Relaxed structures from a DFT study of Pt on In's site in InAs (F-43m)

They can include metastable forms and reference structures, such as a clean host or a free molecule. Learned potentials proposed many of the starting structures, and made any amorphous part.

A periodic cell (As27In26Pt, charge +1), relaxed in r2SCAN+rVV10:
54
Lattice="9.1235 0 -9.1235 0 9.1235 -9.1235 9.1235 9.1235 0" pbc="T T T"
As 16.854 16.911 -16.859
As 10.613 10.409 -16.743
As 13.699 13.698 -16.737
In 9.142 6.167 -15.224
In 9.151 12.11 -15.204
As 7.613 10.639 -13.652
As 13.687 10.695 -13.682
As 10.639 13.698 -13.67
As 16.738 13.696 -13.694
As 13.686 16.715 -13.683
As 10.665 7.6 -13.649
In 6.087 6.076 -12.154
In 9.13 9.114 -12.136
In 12.154 12.185 -12.146
As 13.648 7.594 -10.664
As 10.624 4.485 -10.621
As 7.613 7.579 -10.634
As 16.747 10.383 -10.634
As 4.591 10.638 -10.631
As 10.636 10.654 -10.637
As 7.613 13.724 -10.638
As 13.676 13.696 -10.624
As 10.503 16.91 -10.522
Pt 9.122 0.127 -9.124
In 9.124 6.053 -9.122
In 3.012 6.17 -9.097
In 15.231 6.164 -9.139
In 6.11 9.114 -9.116
In 12.137 9.112 -9.132
In 3.033 12.106 -9.096
In 15.223 12.098 -9.134
In 9.12 12.185 -9.126
As 7.626 4.485 -7.622
As 4.594 7.603 -7.581
As 10.636 7.578 -7.612
As 13.653 10.634 -7.613
As 7.609 10.653 -7.61
As 10.63 13.719 -7.612
In 6.088 0.063 -6.081
In 3.033 3.08 -6.093
In 6.102 6.032 -6.106
In 12.163 6.076 -6.087
In 9.117 9.112 -6.109
In 6.098 12.184 -6.095
In 3.1 9.116 -6.018
As 4.562 4.552 -4.562
As 7.583 7.593 -4.603
As 10.635 10.637 -4.596
In 6.015 9.093 -3.113
In 3.038 0.063 -3.037
In 6.094 3.078 -3.026
In 3.02 6.031 -3.019
In 9.113 6.162 -3.025
In 9.11 12.104 -3.031

A periodic cell (As27In26Pt, charge +3), relaxed in r2SCAN+rVV10:
54
Lattice="9.1235 0 -9.1235 0 9.1235 -9.1235 9.1235 9.1235 0" pbc="T T T"
As 10.436 10.483 -16.809
As 13.667 13.662 -16.76
As 16.86 16.848 -16.781
In 12.13 9.118 -15.191
As 13.679 10.663 -13.695
As 10.663 13.656 -13.695
As 16.696 13.664 -13.697
As 13.679 16.681 -13.697
As 10.634 7.602 -13.639
As 7.586 10.636 -13.624
In 15.204 15.194 -12.153
In 9.11 9.119 -12.122
In 12.159 12.162 -12.139
As 13.698 7.609 -10.659
As 7.611 13.679 -10.654
As 10.617 4.554 -10.648
As 7.583 7.582 -10.635
As 16.901 10.483 -10.572
As 4.535 10.614 -10.636
As 10.644 10.632 -10.639
As 13.69 13.663 -10.627
As 10.492 16.832 -10.627
In 6.129 3.002 -9.095
In 3.002 6.112 -9.111
In 9.11 6.089 -9.125
In 6.079 9.117 -9.129
In 12.152 9.111 -9.131
In 9.115 12.157 -9.136
Pt 9.122 18.18 -9.144
As 7.605 4.555 -7.604
As 4.526 7.617 -7.611
As 10.646 7.581 -7.627
As 7.59 10.637 -7.631
As 13.686 10.613 -7.626
As 10.616 13.679 -7.621
In 3.062 3.067 -6.125
In 0.047 6.088 -6.054
In 6.038 6.078 -6.1
In 12.151 6.067 -6.105
In 9.12 9.122 -6.137
In 6.076 12.164 -6.116
In 6.079 0.05 -6.05
In 9.055 3.039 -6.041
As 4.549 4.552 -4.571
As 7.595 7.601 -4.63
As 10.643 10.636 -4.637
In 0.055 3.039 -3.089
In 9.064 6.081 -3.092
In 6.099 9.11 -3.064
In 12.156 9.169 -3.091
In 6.038 3.065 -3.013
In 3.057 6.07 -3.03
In 2.972 2.998 -0.028
In 6.106 6.11 -0.026

A periodic cell (As27In26Pt, charge -1), relaxed in r2SCAN+rVV10:
54
Lattice="9.1235 0 -9.1235 0 9.1235 -9.1235 9.1235 9.1235 0" pbc="T T T"
As 10.485 10.517 -16.855
As 16.924 16.722 -16.895
As 13.673 13.699 -16.733
In 12.088 9.195 -15.263
In 9.181 12.165 -15.252
In 15.317 18.237 -15.315
In 15.169 12.161 -15.2
As 10.651 7.588 -13.711
As 7.63 10.638 -13.718
As 13.667 10.612 -13.701
As 10.652 13.7 -13.694
As 16.686 13.706 -13.7
As 13.673 16.81 -13.694
In 12.176 6.099 -12.164
In 9.132 9.105 -12.185
In 6.05 12.107 -12.183
In 12.177 12.162 -12.192
In 9.099 15.182 -12.154
In 15.172 15.243 -12.188
In 15.251 9.197 -12.137
In 18.173 12.186 -12.14
As 10.641 4.56 -10.657
As 13.726 7.598 -10.657
As 10.654 10.628 -10.662
As 7.577 13.616 -10.669
As 13.67 13.706 -10.663
As 7.593 7.606 -10.647
As 16.845 10.54 -10.557
As 4.507 10.63 -10.616
As 10.427 16.727 -10.488
In 15.252 12.172 -9.196
In 12.093 3.031 -9.063
In 9.12 6.078 -9.128
In 6.051 9.107 -9.114
In 12.186 9.107 -9.142
In 9.12 12.136 -9.129
In 6.125 15.197 -9.13
In 12.105 15.202 -9.125
As 7.593 4.56 -7.605
As 4.51 7.596 -7.603
As 10.641 7.608 -7.609
As 7.58 10.63 -7.598
As 13.726 10.634 -7.645
As 10.659 13.615 -7.588
In 6.063 6.097 -6.093
In 12.181 6.108 -6.072
In 9.105 9.109 -6.071
In 12.192 12.111 -6.069
In 9.133 15.181 -6.105
As 4.559 4.543 -4.564
As 7.581 7.591 -4.55
As 10.601 10.647 -4.541
In 12.035 9.118 -2.946
Pt 9.093 9.104 -0.024

A periodic cell (As27In26Pt, charge -1, atomic moments summing to 1.3 μB), relaxed in r2SCAN+rVV10:
54
Lattice="9.1235 0 -9.1235 0 9.1235 -9.1235 9.1235 9.1235 0" pbc="T T T"
In 12.142 12.104 -18.195
In 15.246 15.271 -18.214
As 16.845 16.881 -16.854
As 10.591 10.49 -16.772
As 13.691 13.689 -16.739
In 9.09 6.153 -15.244
In 6.112 9.125 -15.229
In 12.173 9.149 -15.195
In 9.176 12.107 -15.222
In 15.203 12.18 -15.2
In 12.169 15.19 -15.203
As 10.651 7.597 -13.68
As 7.601 10.646 -13.675
As 13.685 10.655 -13.684
As 10.634 13.69 -13.678
As 16.741 13.688 -13.687
As 13.688 16.722 -13.683
In 9.126 9.119 -12.163
In 15.193 9.14 -12.177
In 12.17 12.18 -12.165
In 15.205 15.189 -12.161
In 12.144 6.062 -12.146
In 18.209 12.102 -12.137
In 9.158 15.27 -12.129
As 13.678 7.592 -10.653
As 10.637 4.503 -10.633
As 7.608 7.586 -10.638
As 16.778 10.473 -10.598
As 4.569 10.643 -10.644
As 10.642 10.648 -10.642
As 7.609 13.721 -10.64
As 13.682 13.687 -10.624
As 10.514 16.879 -10.528
In 2.998 6.153 -9.151
In 15.238 12.1 -9.16
Pt 9.127 0.107 -9.121
In 9.125 6.046 -9.122
In 6.083 9.117 -9.12
In 12.165 9.116 -9.127
In 9.121 12.185 -9.124
As 7.614 4.503 -7.608
As 4.565 7.597 -7.594
As 10.64 7.585 -7.608
As 7.604 10.647 -7.604
As 13.675 10.643 -7.601
As 10.634 13.721 -7.609
In 3.031 3.07 -6.093
In 6.101 6.062 -6.102
In 9.121 9.116 -6.083
As 4.561 4.565 -4.562
As 7.593 7.593 -4.569
As 10.646 10.643 -4.574
In 3.015 0 -3.014
In 6.093 3.066 -3.027

A periodic cell (As27In26Pt, charge -3), relaxed in r2SCAN+rVV10:
54
Lattice="9.1235 0 -9.1235 0 9.1235 -9.1235 9.1235 9.1235 0" pbc="T T T"
In 12.098 12.087 -18.174
In 15.244 15.267 -18.151
As 10.462 10.469 -16.917
As 13.669 13.657 -16.75
As 16.786 16.865 -16.788
In 12.088 9.225 -15.289
In 9.198 12.084 -15.283
In 15.177 12.174 -15.174
In 12.158 15.154 -15.21
In 18.156 15.265 -15.248
In 15.201 18.204 -15.207
As 10.635 7.616 -13.723
As 13.682 10.597 -13.689
As 7.582 10.665 -13.7
As 10.611 13.659 -13.705
As 16.754 13.657 -13.669
As 13.684 16.669 -13.685
In 12.156 6.132 -12.153
In 9.116 9.132 -12.191
In 12.188 12.173 -12.202
In 15.217 15.159 -12.162
In 12.172 18.201 -12.156
In 15.279 9.232 -12.08
In 18.178 12.088 -12.086
In 9.218 15.27 -12.118
As 10.66 4.539 -10.656
As 4.561 10.666 -10.66
As 7.606 7.593 -10.644
As 13.716 7.619 -10.632
As 10.642 10.652 -10.65
As 13.702 13.656 -10.631
As 7.616 13.756 -10.628
As 10.586 16.864 -10.576
As 16.903 10.477 -10.456
In 15.271 12.092 -9.19
In 12.134 15.26 -9.219
In 9.124 6.04 -9.121
In 6.068 9.133 -9.126
In 12.181 9.133 -9.115
In 9.126 12.202 -9.122
Pt 9.122 18.099 -9.124
As 7.586 4.539 -7.588
As 4.532 7.614 -7.614
As 10.64 7.593 -7.601
As 7.605 10.653 -7.597
As 13.686 10.668 -7.583
As 10.634 13.754 -7.617
In 3.019 3.09 -6.095
In 6.096 6.132 -6.086
In 9.132 9.133 -6.05
As 4.563 4.597 -4.559
As 7.611 7.621 -4.519
As 10.665 10.664 -4.543
In 6.108 3.09 -3.02

A periodic cell (As27In26Pt, charge -2, atomic moments summing to 0.7 μB), relaxed in r2SCAN+rVV10:
54
Lattice="9.1235 0 -9.1235 0 9.1235 -9.1235 9.1235 9.1235 0" pbc="T T T"
In 12.108 12.134 -18.179
In 15.248 15.227 -18.198
As 10.507 10.526 -16.854
As 16.875 16.793 -16.864
As 13.679 13.683 -16.729
In 12.101 9.201 -15.264
In 9.188 12.139 -15.256
In 15.281 18.213 -15.274
In 15.179 12.161 -15.183
In 12.177 15.203 -15.194
In 18.207 15.224 -15.24
As 10.642 7.603 -13.714
As 13.682 10.601 -13.686
As 7.609 10.652 -13.709
As 10.643 13.683 -13.691
As 16.719 13.687 -13.684
As 13.683 16.759 -13.687
In 12.165 6.119 -12.154
In 9.125 9.123 -12.184
In 6.078 12.157 -12.164
In 12.188 12.162 -12.19
In 15.192 15.207 -12.175
In 15.268 9.201 -12.107
In 18.187 12.147 -12.12
In 9.171 15.225 -12.125
In 12.092 18.213 -12.092
As 10.653 4.554 -10.651
As 10.65 10.64 -10.65
As 7.601 7.602 -10.643
As 13.723 7.607 -10.638
As 4.533 10.649 -10.635
As 7.597 13.682 -10.649
As 13.685 13.687 -10.646
As 16.854 10.542 -10.528
As 10.497 16.796 -10.502
In 15.257 12.142 -9.187
In 12.124 15.228 -9.163
In 9.125 6.066 -9.121
In 6.061 9.122 -9.118
In 12.189 9.125 -9.124
In 9.126 12.174 -9.121
As 7.594 4.555 -7.594
As 4.528 7.604 -7.603
As 10.645 7.605 -7.602
As 7.597 10.641 -7.596
As 13.715 10.651 -7.609
As 10.654 13.679 -7.592
In 3.056 3.036 -6.072
In 6.089 6.119 -6.083
In 9.125 9.126 -6.058
As 4.566 4.577 -4.557
As 7.609 7.605 -4.527
As 10.641 10.654 -4.536
Pt 9.114 9.121 -0.006

A periodic cell (As27In26Pt, atomic moments summing to 0.6 μB), relaxed in r2SCAN+rVV10:
54
Lattice="9.1235 0 -9.1235 0 9.1235 -9.1235 9.1235 9.1235 0" pbc="T T T"
In 12.145 12.13 -18.194
As 16.882 16.837 -16.879
As 10.577 10.479 -16.777
As 13.693 13.707 -16.728
In 9.132 6.134 -15.227
In 12.174 9.152 -15.187
In 9.178 12.137 -15.214
In 15.204 12.181 -15.206
In 12.175 15.221 -15.197
As 10.665 7.594 -13.672
As 7.627 10.642 -13.674
As 13.683 10.666 -13.685
As 10.651 13.706 -13.674
As 16.723 13.705 -13.692
As 13.685 16.767 -13.683
In 6.074 6.098 -12.166
In 9.137 9.111 -12.153
In 15.189 9.141 -12.188
In 6.085 12.168 -12.157
In 12.169 12.182 -12.159
In 18.205 12.134 -12.149
As 13.678 7.594 -10.663
As 10.634 4.505 -10.633
As 7.612 7.588 -10.635
As 16.787 10.463 -10.598
As 4.567 10.637 -10.618
As 10.644 10.65 -10.643
As 7.601 13.692 -10.648
As 13.68 13.705 -10.634
As 10.477 16.838 -10.503
In 15.233 12.125 -9.16
Pt 9.125 0.083 -9.123
In 9.124 6.049 -9.123
In 3.005 6.141 -9.111
In 15.239 6.134 -9.127
In 6.093 9.109 -9.109
In 12.154 9.106 -9.137
In 9.123 12.179 -9.124
As 7.616 4.505 -7.61
As 4.567 7.599 -7.582
As 10.635 7.586 -7.611
As 13.678 10.633 -7.626
As 7.603 10.651 -7.604
As 10.644 13.69 -7.599
In 6.138 0.043 -6.127
In 3.043 3.046 -6.086
In 6.094 6.051 -6.098
In 9.11 9.107 -6.093
As 4.562 4.545 -4.561
As 7.583 7.591 -4.575
As 10.621 10.64 -4.575
In 2.989 0.045 -2.992
In 3.031 6.05 -3.024
In 9.12 6.128 -3.021

A periodic cell (As27In26Pt, atomic moments summing to 1.9 μB), relaxed in r2SCAN+rVV10:
54
Lattice="9.1235 0 -9.1235 0 9.1235 -9.1235 9.1235 9.1235 0" pbc="T T T"
As 10.515 10.524 -16.861
As 16.795 16.821 -16.797
As 13.671 13.668 -16.734
In 9.112 6.113 -15.217
In 12.133 9.15 -15.239
In 15.201 12.17 -15.202
As 10.643 7.611 -13.688
As 7.601 10.644 -13.675
As 13.684 10.642 -13.687
As 10.635 13.67 -13.697
As 16.732 13.672 -13.676
As 13.685 16.703 -13.685
In 6.092 6.073 -12.155
In 9.129 9.126 -12.157
In 12.168 12.17 -12.169
In 15.237 9.151 -12.13
In 9.14 15.235 -12.148
As 10.648 4.563 -10.651
As 7.609 7.598 -10.64
As 13.686 7.611 -10.641
As 4.576 10.643 -10.646
As 10.643 10.651 -10.642
As 7.611 13.706 -10.635
As 13.695 13.671 -10.638
As 10.576 16.821 -10.57
As 16.849 10.533 -10.516
In 6.109 3.013 -9.112
In 3.032 6.112 -9.13
In 9.124 6.072 -9.122
In 15.218 6.11 -9.109
In 6.092 9.123 -9.119
In 12.158 9.125 -9.123
In 9.124 12.175 -9.121
Pt 9.119 18.183 -9.126
As 7.598 4.562 -7.596
As 4.562 7.611 -7.602
As 10.638 7.599 -7.606
As 13.672 10.645 -7.598
As 7.604 10.65 -7.603
As 10.637 13.705 -7.609
In 6.086 0.016 -6.083
In 9.122 3.007 -6.113
In 3.033 3.067 -6.086
In 6.08 6.096 -6.071
In 12.157 6.071 -6.088
In 9.121 9.125 -6.086
As 4.563 4.564 -4.56
As 7.605 7.612 -4.555
As 10.646 10.643 -4.571
In 3.04 0.015 -3.035
In 0.005 3.011 -3.011
In 6.094 3.067 -3.032
In 3.049 6.096 -3.046
In 3.012 3.008 -0.009

A periodic cell (As64In63Pt, charge +1), relaxed in r2SCAN+rVV10:
128
Lattice="-12.1647 0 12.1647 0 12.1647 12.1647 -12.1647 12.1647 0" pbc="T T T"
In -3.016 0.055 3.023
In -3.025 6.042 3.021
In -9.133 6.111 3.033
In -6.061 9.102 3.045
In -12.147 9.222 3.012
In -12.135 15.141 3.022
In -9.051 12.167 3.121
As -4.561 4.552 4.559
As -7.601 7.603 4.564
As -10.614 10.649 4.594
As -13.67 13.685 4.587
In -6.082 0.021 6.083
In -3.036 3.062 6.098
In -12.173 6.096 6.079
In -6.085 6.077 6.08
In -15.193 9.14 6.094
In -9.118 9.101 6.107
In -3.05 9.097 6.051
In -12.147 12.161 6.108
In -6.084 12.155 6.081
In -9.114 15.22 6.107
As -7.606 4.552 7.604
As -10.648 7.584 7.623
As -4.568 7.601 7.596
As -13.675 10.648 7.622
As -7.606 10.643 7.605
As -16.719 13.688 7.613
As -10.639 13.697 7.615
As -13.675 16.744 7.616
In -9.146 0.056 9.144
In -6.071 3.061 9.131
In -9.144 6.043 9.139
In -15.204 6.085 9.126
In -3.036 6.11 9.129
In -18.239 9.141 9.139
In -12.161 9.118 9.137
In -6.11 9.098 9.116
In -15.194 12.171 9.136
In -9.125 12.165 9.125
In -12.16 15.216 9.134
In -6.097 15.215 9.121
As -7.626 7.581 10.649
As -10.645 10.648 10.645
As -4.593 10.648 10.61
As -7.616 13.696 10.64
As -13.681 19.809 10.644
As -10.664 4.494 10.663
As -13.678 7.591 10.652
As -16.709 10.649 10.656
As -19.747 13.683 10.661
As -13.678 13.695 10.651
As -16.714 16.743 10.655
As -10.652 16.748 10.652
In -3 9.227 12.139
In -6.106 12.16 12.146
In -3.015 15.136 12.141
Pt -12.168 0.154 12.162
In -18.251 6.096 12.157
In -12.165 6.058 12.164
In -6.077 6.097 12.171
In -15.193 9.118 12.168
In -9.137 9.118 12.162
In -21.328 9.225 12.186
In -18.224 12.161 12.183
In -12.165 12.167 12.165
In -21.318 15.136 12.193
In -15.195 15.216 12.17
In -9.134 15.217 12.161
In -12.165 18.282 12.165
As -13.535 23.006 13.546
As -13.665 4.493 13.668
As -16.707 7.585 13.681
As -10.651 7.588 13.678
As -13.684 10.648 13.684
As -7.62 10.648 13.675
As -19.742 10.652 13.716
As -22.828 13.445 13.678
As -16.715 13.696 13.69
As -10.651 13.694 13.678
As -4.583 13.68 13.671
As -19.78 16.707 13.692
As -13.678 16.748 13.678
As -7.617 16.744 13.675
As -16.69 19.824 13.671
As -10.65 19.813 13.683
In -9.122 6.089 15.207
In -12.167 9.118 15.192
In -6.088 9.143 15.193
In -15.204 12.165 15.204
In -9.135 12.171 15.193
In -18.225 15.219 15.214
In -12.168 15.217 15.195
In -6.096 15.226 15.197
In -15.19 18.279 15.193
As -13.68 7.58 16.702
As -16.726 10.643 16.722
As -10.654 10.647 16.709
As -13.69 13.697 16.713
As -7.61 13.687 16.718
As -22.799 16.711 16.718
As -10.655 16.745 16.713
As -16.713 16.764 16.719
As -19.762 19.78 16.729
As -13.675 19.82 16.698
As -16.703 22.815 16.707
As -19.73 13.724 16.765
In -9.134 9.142 18.239
In -12.183 12.161 18.221
In -15.21 15.216 18.23
In -9.131 15.227 18.23
In -12.157 6.098 18.253
In -18.244 18.261 18.25
As -13.718 10.644 19.73
As -16.763 13.718 19.73
As -10.657 13.683 19.742
As -13.692 16.71 19.778
As -19.773 16.764 19.784
As -22.819 19.821 19.8
As -16.727 19.779 19.771
As -19.788 22.815 19.791
In -15.278 12.162 21.209
In -12.185 9.223 21.319
In -12.189 15.142 21.305
In -21.3 18.279 21.305
As -13.667 13.453 22.815
As -16.712 16.707 22.805
As -19.799 19.823 22.823
As -22.957 23.007 22.951

A periodic cell (As64In63Pt, charge -1), relaxed in r2SCAN+rVV10:
128
Lattice="-12.1647 0 12.1647 0 12.1647 12.1647 -12.1647 12.1647 0" pbc="T T T"
In -15.064 12.151 2.918
In -6.108 9.14 3.034
As -10.626 10.639 4.538
As -13.641 13.687 4.52
As -4.551 4.552 4.555
As -7.599 7.59 4.564
In -12.163 6.091 6.08
In -6.078 6.069 6.083
In -15.201 9.141 6.066
In -9.117 9.134 6.074
In -12.147 12.153 6.055
In -15.191 15.175 6.052
As -7.608 4.553 7.609
As -10.632 7.605 7.599
As -4.558 7.592 7.602
As -7.587 10.641 7.602
As -13.676 10.651 7.598
As -16.729 13.685 7.606
As -10.635 13.681 7.588
As -13.688 16.704 7.585
In -9.125 6.082 9.134
In -18.272 9.143 9.129
In -12.161 9.123 9.119
In -6.053 9.141 9.132
In -15.206 12.16 9.126
In -9.108 12.168 9.115
In -18.288 15.172 9.143
In -12.157 15.197 9.113
In -15.219 18.211 9.114
In -12.181 21.273 9.139
As -10.65 4.558 10.646
As -13.688 7.608 10.642
As -7.589 7.611 10.637
As -10.636 10.648 10.639
As -4.509 10.65 10.633
As -13.685 13.687 10.644
As -7.578 13.681 10.639
As -16.749 16.701 10.643
As -10.637 16.714 10.641
As -13.698 19.72 10.629
As -16.736 10.652 10.653
As -19.828 13.68 10.685
In -6.04 12.155 12.149
In -18.251 6.092 12.159
In -12.163 6.083 12.165
In -6.081 6.087 12.167
In -15.212 9.124 12.166
In -9.114 9.126 12.164
In -18.286 12.153 12.18
In -12.164 12.162 12.164
In -21.36 15.196 12.234
In -15.218 15.196 12.172
In -9.108 15.196 12.158
In -12.162 18.235 12.165
In -15.146 21.297 12.161
In -9.185 21.303 12.165
As -13.457 22.813 13.509
As -22.95 13.58 13.587
As -4.497 13.681 13.644
As -13.675 4.556 13.682
As -16.737 7.609 13.693
As -10.639 7.61 13.687
As -19.818 10.648 13.696
As -13.691 10.648 13.69
As -7.589 10.655 13.675
As -16.748 13.679 13.69
As -10.642 13.687 13.684
As -19.775 16.736 13.689
As -13.688 16.715 13.688
As -7.576 16.702 13.687
As -10.628 19.723 13.701
As -16.709 19.782 13.678
In -15.199 6.081 15.194
In -12.165 9.124 15.211
In -6.059 9.141 15.199
In -21.351 12.239 15.163
In -15.217 12.168 15.215
In -9.12 12.161 15.203
In -24.258 15.215 15.168
In -18.264 15.211 15.216
In -12.168 15.199 15.216
In -6.038 15.173 15.186
In -15.208 18.249 15.206
In -9.106 18.212 15.216
In -21.272 18.271 15.22
In -12.148 21.275 15.188
As -13.694 7.606 16.729
As -16.738 10.641 16.728
As -10.651 10.654 16.731
As -19.776 13.679 16.719
As -13.692 13.684 16.741
As -7.597 13.686 16.723
As -22.794 16.749 16.734
As -16.732 16.733 16.723
As -10.639 16.707 16.745
As -19.751 19.806 16.736
As -13.687 19.772 16.721
As -16.67 22.85 16.672
In -12.166 6.087 18.246
In -18.25 12.183 18.242
In -21.274 15.212 18.237
In -18.248 18.257 18.246
In -18.246 24.326 18.247
In -15.207 9.135 18.255
In -9.128 9.14 18.262
In -12.179 12.157 18.274
In -15.222 15.214 18.254
In -9.135 15.177 18.276
As -13.699 10.642 19.79
As -16.724 13.679 19.767
As -10.686 13.691 19.809
As -19.765 16.733 19.767
As -13.702 16.753 19.756
As -22.807 19.77 19.769
As -16.745 19.807 19.756
As -19.826 22.851 19.82
In -15.15 12.239 21.321
In -18.232 15.214 21.275
In -12.235 15.224 21.322
In -21.286 18.249 21.287
In -15.223 18.274 21.272
In -9.265 12.153 21.41
As -16.722 16.74 22.802
As -19.789 19.786 22.814
As -13.556 13.589 22.893
As -23.042 22.816 22.979
Pt -12.178 12.177 24.32
In -15.136 15.203 24.259

A periodic cell (As64In63Pt, atomic moments summing to 0.7 μB), relaxed in r2SCAN+rVV10:
128
Lattice="-12.1647 0 12.1647 0 12.1647 12.1647 -12.1647 12.1647 0" pbc="T T T"
In -9.169 9.181 0.011
In -2.965 0.026 2.975
In -3.027 6.049 3.024
In -9.124 6.082 3.041
In -6.08 9.111 3.042
In -12.155 9.171 3.014
As -4.558 4.544 4.556
As -7.6 7.591 4.566
As -10.622 10.64 4.569
As -13.654 13.682 4.558
In -6.082 0.009 6.083
In -6.084 6.064 6.081
In -15.197 9.136 6.083
In -9.122 9.109 6.091
In -3.046 9.107 6.07
In -12.147 12.152 6.086
In -6.083 12.159 6.082
In -15.195 15.2 6.078
As -7.609 4.544 7.608
As -10.642 7.585 7.614
As -4.568 7.59 7.597
As -13.675 10.643 7.614
As -7.602 10.635 7.603
As -16.722 13.684 7.611
As -10.638 13.687 7.604
As -13.681 16.724 7.604
In -9.141 6.049 9.139
In -3.044 6.081 9.123
In -18.253 9.138 9.136
In -12.162 9.111 9.13
In -6.089 9.109 9.122
In -15.199 12.162 9.132
In -9.12 12.162 9.121
In -18.258 15.198 9.139
In -12.159 15.206 9.126
In -9.128 18.264 9.134
In -9.199 0.028 9.192
As -13.681 7.588 10.649
As -7.614 7.585 10.642
As -10.642 10.642 10.643
As -4.561 10.642 10.62
As -13.682 13.688 10.648
As -7.602 13.685 10.64
As -16.728 16.722 10.649
As -10.647 16.732 10.648
As -13.69 19.769 10.638
As -10.659 4.51 10.656
As -16.718 10.644 10.656
As -19.781 13.678 10.676
In -6.081 12.151 12.146
Pt -12.168 0.102 12.163
In -12.165 6.054 12.164
In -6.076 6.091 12.17
In -15.2 9.111 12.168
In -9.13 9.112 12.163
In -2.993 9.183 12.152
In -18.249 12.151 12.184
In -12.165 12.161 12.165
In -21.33 15.161 12.217
In -15.204 15.205 12.171
In -9.124 15.205 12.16
In -12.164 18.262 12.166
As -13.502 22.919 13.529
As -22.865 13.509 13.649
As -13.671 4.51 13.675
As -16.718 7.587 13.688
As -10.648 7.586 13.682
As -19.772 10.644 13.709
As -13.687 10.642 13.688
As -7.611 10.644 13.674
As -16.729 13.686 13.691
As -10.648 13.688 13.682
As -4.549 13.677 13.656
As -19.773 16.72 13.692
As -13.682 16.732 13.683
As -7.602 16.724 13.682
As -16.698 19.803 13.675
As -10.641 19.773 13.692
In -12.167 9.112 15.199
In -6.075 9.14 15.196
In -21.267 12.192 15.238
In -15.21 12.162 15.21
In -9.131 12.162 15.199
In -24.276 15.169 15.18
In -18.24 15.213 15.217
In -12.17 15.206 15.205
In -6.074 15.198 15.19
In -21.278 18.258 15.216
In -15.198 18.264 15.2
As -13.688 7.584 16.714
As -16.73 10.635 16.725
As -10.655 10.644 16.718
As -13.691 13.686 16.726
As -7.607 13.684 16.72
As -22.797 16.725 16.728
As -16.72 16.747 16.723
As -10.648 16.726 16.726
As -19.756 19.79 16.735
As -13.681 19.796 16.709
As -16.688 22.829 16.693
As -19.745 13.7 16.75
In -12.183 12.152 18.245
In -15.214 15.211 18.242
In -12.171 18.255 18.242
In -12.16 6.092 18.254
In -9.132 9.139 18.251
In -21.275 15.213 18.259
In -9.136 15.2 18.25
In -18.245 18.256 18.25
As -16.749 13.697 19.745
As -13.711 10.638 19.759
As -10.674 13.682 19.772
As -19.769 16.747 19.779
As -13.694 16.726 19.768
As -22.815 19.798 19.791
As -16.734 19.787 19.767
As -19.804 22.829 19.806
In -12.178 9.175 21.321
In -15.228 12.192 21.258
In -18.249 15.21 21.283
In -12.217 15.17 21.314
In -15.213 18.253 21.283
As -13.63 13.516 22.845
As -16.719 16.72 22.806
As -19.792 19.802 22.82
As -22.987 22.921 22.972
In -15.164 15.16 24.28
In -18.252 18.254 24.324
